Rb3NaNi2F8 (P-3m1)

The starting structure is that of Rb3NaBe2F8 (P-3m1), with Be replaced by Ni.

Method
VASP relaxed the atoms and the lattice in PBE+U, with PBE PAW potentials (F, Na_pv, Ni_pv, Rb_sv), a 520 eV cutoff, Gaussian smearing of 0.05 eV, U = 6.2 eV on Ni d and 4×4×3 k-points along the computed cell's own vectors. r2SCAN was run once at that geometry, with no U, from the same starting spins. The spins are collinear and spin–orbit coupling is left out, so no moment has an orbital part. An atom's moment is the part within a sphere round it, so the atoms' moments needn't add up to the cell's. In a test, such moments on V to Ni lay typically 0.2 to 0.4 μB from measured ordered moments. In a test, a search of spin orders like the one below ended with antiparallel spins for three in four known antiferromagnets, and with parallel ones for seven in eight ferromagnets.

Computing times, on virtual CPUs of a shared server
Method | k-points | Work | Runs | Total CPU time
PBE+U (VASP) | 4×4×3 | 1 cell of 14 atoms, relaxed | 5 | 2.7 h
r2SCAN (VASP) | 4×4×3 | 1 cell of 14 atoms, fixed geometry | 1 | 35 min
A total includes any relaxation, mostly from another method's geometry, and further runs for band edges, spin states, other properties or references, whose cells and meshes can differ.

A machine-learned potential finds that the relaxed structure, once disturbed, distorts and gains about 52 meV per atom or more. The PBE+U formation energy is against the pure elements, each relaxed by the same method but with no U on Ni. It includes the fitted corrections of Wang et al. (2021) that the Materials Project uses: −0.462 eV for each F and −2.541 eV for each Ni. In a test on known compounds, such values lay typically 0.05 eV per atom from measured enthalpies, and over 0.18 in one case of ten. It doesn't show whether the crystal is stable against other compounds.

Structure
The crystal is trigonal (P-3m1). Its 14-atom cell in fractional coordinates:
a, b, c = 6.083, 6.083, 7.979 Å; α, β, γ = 90°, 90°, 120°
F 0.3444 0.1722 0.1805
F 0.6556 0.8278 0.8195
F 0.8278 0.1722 0.1805
F 0.8278 0.6556 0.1805
F 0.3333 0.6667 0.467
F 0.6667 0.3333 0.533
F 0.1722 0.8278 0.8195
F 0.1722 0.3444 0.8195
Na 0 0 0
Ni 0.3333 0.6667 0.7046
Ni 0.6667 0.3333 0.2954
Rb 0.3333 0.6667 0.1331
Rb 0 0 0.5
Rb 0.6667 0.3333 0.8669

Spin moments in μB, in the same order of atoms:
PBE+U: 0.03 0.03 0.03 0.03 0.03 0.03 0.03 0.03 0.00 1.83 1.83 0.00 0.00 0.00
r2SCAN: 0.05 0.05 0.05 0.05 0.04 0.04 0.05 0.05 0.00 1.74 1.74 0.00 0.00 0.00

Results
Property | Method and value
Net spin moment of the 14-atom cell | PBE+U gives 4.00 μB, r2SCAN gives 4.00 μB
Formation energy | PBE+U gives −2.635 eV/atom
Volume | PBE+U gives 18.26 Å³ per atom

In PBE+U the state given has parallel spins, and a gap at the computed k-points. Its spins started with sizes of 3 μB on Ni. The crystal was first relaxed from a start with parallel spins, and two other patterns of signs were then tried at that geometry. The first state is the one given. The nearest other had antiparallel spins that cancel, and lay within 1 meV per atom of Ni of it, above or below. So small a difference leaves the true order open. The relaxation kept the symmetry of the atoms and their starting spins. Any distortions of under 0.02 Å were then averaged out.